Relaxed structures: BaH2SiP4O14

In BaH2SiP4O14, one P atom in 8 (site 2 of 2) was replaced by Ge or Sn. All runs used one cell of 44 atoms, in which the atoms and the lattice relaxed.

Ge substituting for P (site 2 of 2) in BaH2SiP4O14 (P-1), 1 in 8, spin-polarized, relaxed in HSE06:
44
Lattice="-2.972 6.4696 0.1897 -6.4072 -6.5657 -0.1595 -1.0258 -4.0591 8.7322" pbc="T T T"
Ba -6.31 -6.486 -0.007
Ba -4.772 0.037 0.097
O -7.061 -3.453 1.4
H -7.989 -3.068 1.485
H -3.281 -2.983 1.502
O -4.78 -2.405 1.534
O -2.399 -0.083 1.541
O -5.33 3.129 1.532
O -7.087 -0.09 1.577
O -3.024 4.148 1.62
P -5.912 -2.97 2.327
P -4.136 3.561 2.431
O -7 -6.121 2.978
P -6.655 -0.278 3.003
P -1.963 -0.238 2.965
O -5.245 0.306 3.133
O -5.48 -4.113 3.227
O -1.716 -1.807 3.25
O -3.643 2.35 3.202
O -6.522 -1.856 3.281
O -7.63 0.132 4.081
O -2.95 0.136 4.052
Si -6.094 -5.384 4.337
O -2.636 -4.209 4.392
Si -4.31 1.196 4.399
O -7.481 -4.388 4.702
O -6.699 -6.664 5.387
O -8.605 -2.416 5.525
O -3.892 -2.126 5.516
Ge -3.759 -3.883 5.591
O -4.982 0.088 5.637
O -5.256 -4.691 5.689
O -3.404 1.958 5.729
P -8.437 -3.991 5.8
P -6.255 -7.788 6.295
P -4.519 -1.087 6.488
O -7.398 -8.343 7.084
O -5.113 -7.33 7.243
O -8.02 -4.166 7.228
O -3.246 -4.047 7.327
O -5.642 -1.678 7.286
H -7.137 -1.153 7.272
H -2.461 -0.999 7.29
O -3.369 -0.62 7.439

Ge substituting for P (site 2 of 2) in BaH2SiP4O14 (P-1), 1 in 8, spin-polarized, relaxed in PBEsol:
44
Lattice="-2.92 6.4783 0.1338 -6.3164 -6.5836 -0.1316 -0.988 -4.1306 8.6876" pbc="T T T"
Ba -6.318 -6.584 -0.089
Ba -4.613 -0.048 0.013
O -6.971 -3.503 1.358
H -7.938 -3.076 1.437
H -3.307 -3.013 1.48
O -4.656 -2.466 1.475
O -7.013 -0.195 1.516
O -2.39 -0.195 1.531
O -5.261 3.064 1.493
O -2.936 4.097 1.555
P -5.804 -3.045 2.27
P -4.06 3.495 2.372
O -6.87 -6.186 2.943
P -6.545 -0.353 2.938
P -1.926 -0.317 2.956
O -5.137 0.274 3.049
O -5.342 -4.21 3.148
O -3.528 2.286 3.151
O -6.375 -1.928 3.268
O -1.657 -1.879 3.287
O -7.487 0.058 4.07
O -2.879 0.085 4.077
Si -5.977 -5.435 4.283
Si -4.244 1.153 4.345
O -2.625 -4.242 4.363
O -7.35 -4.383 4.626
O -6.632 -6.655 5.392
O -3.872 -2.149 5.423
O -8.453 -2.403 5.455
O -5.211 -4.648 5.646
O -4.942 0.081 5.586
Ge -3.612 -3.898 5.723
O -3.361 1.97 5.688
P -8.293 -3.974 5.762
P -6.141 -7.772 6.313
P -4.448 -1.107 6.431
O -7.288 -8.356 7.105
O -4.983 -7.284 7.215
O -7.854 -4.158 7.189
H -6.901 -1.175 7.248
O -5.584 -1.687 7.255
H -2.357 -1.074 7.26
O -3.228 -4.13 7.389
O -3.28 -0.623 7.358

Ge substituting for P (site 2 of 2) in BaH2SiP4O14 (P-1), 1 in 8, spin-polarized, relaxed in r2SCAN:
44
Lattice="-2.9644 6.4403 0.0705 -6.3193 -6.5034 -0.049 -0.9916 -4.1872 8.7361" pbc="T T T"
Ba -9.249 -0.094 0.07
Ba -4.681 0.036 0.079
O -7.01 -3.587 1.437
H -7.925 -3.148 1.484
H -3.275 -3.087 1.499
O -4.732 -2.478 1.517
O -2.393 -0.209 1.527
O -5.322 2.938 1.461
O -3.025 4.023 1.492
O -7.074 -0.196 1.562
P -5.846 -3.06 2.327
P -4.119 3.423 2.323
P -1.948 -0.351 2.949
O -6.884 -6.188 3.046
P -6.601 -0.372 2.974
O -5.181 0.204 3.071
O -3.583 2.234 3.108
O -5.373 -4.19 3.23
O -6.47 -1.948 3.283
O -1.714 -1.916 3.263
O -2.904 0.064 4.05
O -7.531 0.062 4.097
Si -4.277 1.123 4.329
Si -5.999 -5.42 4.365
O -2.614 -4.252 4.402
O -7.369 -4.379 4.705
O -6.622 -6.625 5.494
O -8.451 -2.385 5.531
O -3.789 -2.124 5.511
O -4.953 0.054 5.588
O -3.382 1.944 5.65
O -5.218 -4.592 5.715
Ge -3.625 -3.872 5.694
P -8.315 -3.959 5.82
P -6.139 -7.731 6.417
P -4.45 -1.09 6.464
O -7.263 -8.315 7.215
O -7.883 -4.149 7.241
O -4.99 -7.2 7.32
O -5.553 -1.691 7.287
H -7.009 -1.122 7.289
H -2.41 -0.985 7.306
O -3.259 -4.209 7.37
O -3.297 -0.533 7.38
